Relaxed structures: Ca3Pd2Au

Films of Ca3Pd2Au with (010) faces were cut to different thicknesses. Each has the bulk's composition, and bare surfaces. Indices refer to the conventional cell of the ordered crystal (Cmmm). On the cubic axes of the simpler crystal in which Pd and Au aren't told apart, (010) is of the type {110}. The in-plane lattice was held at the bulk's, and all atoms relaxed.

Ca3Pd2Au (Cmmm), relaxed in r2SCAN+SOC:
{"group": "Cmmm", "cell": {"a": 4.984, "b": 14.923, "c": 3.57}, "sites": [["Au", "2c", 0, 0.5, 0.5], ["Ca", "2a", 0, 0, 0], ["Ca", "4i", 0, 0.3308, 0], ["Pd", "4j", 0, 0.1673, 0.5]]}

The (010) surface of Ca3Pd2Au (Cmmm), 7.4 Å film, relaxed in r2SCAN:
6
Lattice="3.5715 0 0 0 4.9939 0 0 0 18.0225" pbc="T T F"
Ca 0 0 6.421
Pd 1.786 2.497 6.752
Au 1.786 0 9.011
Ca 0 2.497 9.011
Pd 1.786 2.497 11.27
Ca 0 0 11.602

The (010) surface of Ca3Pd2Au (Cmmm), 7.4 Å film, relaxed in PBEsol:
6
Lattice="3.5365 0 0 0 4.9411 0 0 0 18.0225" pbc="T T F"
Ca 0 0 6.441
Pd 1.768 2.471 6.78
Au 1.768 0 9.011
Ca 0 2.471 9.011
Pd 1.768 2.471 11.242
Ca 0 0 11.581

The (010) surface of Ca3Pd2Au (Cmmm), 7.4 Å film, relaxed in r2SCAN+SOC:
6
Lattice="3.5691 0 0 0 4.985 0 0 0 18.0225" pbc="T T F"
Ca 0 0 6.432
Pd 1.785 2.493 6.756
Au 1.785 0 9.011
Ca 0 2.493 9.011
Pd 1.785 2.493 11.266
Ca 0 0 11.59

The (010) surface of Ca3Pd2Au (Cmmm), 14.8 Å film, relaxed in r2SCAN:
12
Lattice="3.5715 0 0 0 4.9939 0 0 0 25.4171" pbc="T T F"
Ca 0 0 6.316
Pd 1.786 2.497 6.792
Au 1.786 0 8.755
Ca 0 2.497 9.054
Ca 0 0 11.453
Pd 1.786 2.497 11.594
Pd 1.786 0 13.823
Ca 0 2.497 13.964
Ca 0 0 16.363
Au 1.786 2.497 16.662
Pd 1.786 0 18.625
Ca 0 2.497 19.101

The (010) surface of Ca3Pd2Au (Cmmm), 14.8 Å film, relaxed in PBEsol:
12
Lattice="3.5365 0 0 0 4.9411 0 0 0 25.4171" pbc="T T F"
Ca 0 0 6.361
Pd 1.768 2.471 6.863
Au 1.768 0 8.769
Ca 0 2.471 9.102
Ca 0 0 11.456
Pd 1.768 2.471 11.621
Pd 1.768 0 13.796
Ca 0 2.471 13.961
Ca 0 0 16.315
Au 1.768 2.471 16.648
Pd 1.768 0 18.554
Ca 0 2.471 19.056

The (010) surface of Ca3Pd2Au (Cmmm), 14.8 Å film, relaxed in r2SCAN+SOC:
12
Lattice="3.5691 0 0 0 4.985 0 0 0 25.4171" pbc="T T F"
Ca 0 0 6.325
Pd 1.785 2.493 6.803
Au 1.785 0 8.753
Ca 0 2.493 9.062
Ca 0 0 11.444
Pd 1.785 2.493 11.604
Pd 1.785 0 13.813
Ca 0 2.493 13.974
Ca 0 0 16.355
Au 1.785 2.493 16.665
Pd 1.785 0 18.614
Ca 0 2.493 19.092

The (010) surface of Ca3Pd2Au (Cmmm), 22.2 Å film, relaxed in r2SCAN:
18
Lattice="3.5715 0 0 0 4.9939 0 0 0 32.8116" pbc="T T F"
Ca 0 0 6.286
Pd 1.786 2.497 6.75
Au 1.786 0 8.74
Ca 0 2.497 9.007
Ca 0 0 11.434
Pd 1.786 2.497 11.513
Pd 1.786 0 13.87
Ca 0 2.497 13.885
Ca 0 0 16.406
Au 1.786 2.497 16.406
Pd 1.786 0 18.942
Ca 0 2.497 18.927
Pd 1.786 2.497 21.298
Ca 0 0 21.378
Ca 0 2.497 23.804
Au 1.786 0 24.072
Pd 1.786 2.497 26.061
Ca 0 0 26.526

The (010) surface of Ca3Pd2Au (Cmmm), 22.2 Å film, relaxed in PBEsol:
18
Lattice="3.5365 0 0 0 4.9411 0 0 0 32.8116" pbc="T T F"
Ca 0 0 6.371
Pd 1.768 2.471 6.86
Au 1.768 0 8.795
Ca 0 2.471 9.093
Ca 0 0 11.479
Pd 1.768 2.471 11.573
Pd 1.768 0 13.892
Ca 0 2.471 13.914
Ca 0 0 16.406
Au 1.768 2.471 16.406
Pd 1.768 0 18.919
Ca 0 2.471 18.897
Pd 1.768 2.471 21.239
Ca 0 0 21.332
Ca 0 2.471 23.718
Au 1.768 0 24.017
Pd 1.768 2.471 25.952
Ca 0 0 26.441

The (010) surface of Ca3Pd2Au (Cmmm), 22.2 Å film, relaxed in r2SCAN+SOC:
18
Lattice="3.5691 0 0 0 4.985 0 0 0 32.8116" pbc="T T F"
Ca 0 0 6.3
Pd 1.785 2.493 6.767
Au 1.785 0 8.741
Ca 0 2.493 9.021
Ca 0 0 11.431
Pd 1.785 2.493 11.527
Pd 1.785 0 13.867
Ca 0 2.493 13.897
Ca 0 0 16.406
Au 1.785 2.493 16.406
Pd 1.785 0 18.945
Ca 0 2.493 18.914
Pd 1.785 2.493 21.285
Ca 0 0 21.381
Ca 0 2.493 23.791
Au 1.785 0 24.071
Pd 1.785 2.493 26.045
Ca 0 0 26.512
